Computed properties of Ti3Ta2NbC6 (C2/m)

The starting structure is that of TiTaC2 (R-3m), with 1/3 of the Ta replaced by Nb in one ordered arrangement.

How was it computed?
We optimised the atoms and lattice with plane-wave PBE in GPAW, keeping the symmetry. For comparison we relaxed it with the machine-learned potential PET-OMat-S.

Computing times, on virtual CPUs of a shared server
Method | k-points | One run
PBE (GPAW) | 11×11×4 | 3.9 min on 8 CPUs
r2SCAN (VASP) | 11×11×4 | not given
PET-OMat-S | n/a | under 1 s on 1 CPU
One run is the wall time to compute the 12-atom cell from scratch, at fixed geometry with those k-points, plus any analysis of its bands, orbitals and charges, which differs between methods.

The density of states is a broadened average over interpolated bands, and can be 20% or more from the value at the Fermi level itself. The formation energy's elemental references include diamond-cubic C.

Where are the atoms?
data_Ti3Ta2NbC6
_symmetry_space_group_name_H-M 'C2/m'
_symmetry_Int_Tables_number 12
_cell_length_a 10.323
_cell_length_b 3.124
_cell_length_c 8.82
_cell_angle_alpha 90
_cell_angle_beta 115.09
_cell_angle_gamma 90
loop_
_atom_site_label
_atom_site_fract_x
_atom_site_fract_y
_atom_site_fract_z
C1 0.6652 0 0.0835
C2 0.3306 0 0.4165
C3 0.0013 0 0.2485
Ti1 0 0 0
Ti2 0.3333 0 0.6652
Nb1 0 0 0.5
Ta1 0.3332 0 0.1681

What is known of its stability?
At 0 K, PET-OMat-S finds no imaginary vibration in a supercell of 48 atoms.

What does the calculation predict?
Property | PBE | PET-OMat-S
Formation energy (eV/atom) | −0.813 | −0.792
Volume per atom (Å³) | 10.73 | 10.77
Bulk modulus (GPa) | n/a | 272
Density of states within 0.4 eV of E_F (states/eV per atom) | 0.31 | n/a

It has no band gap in PBE.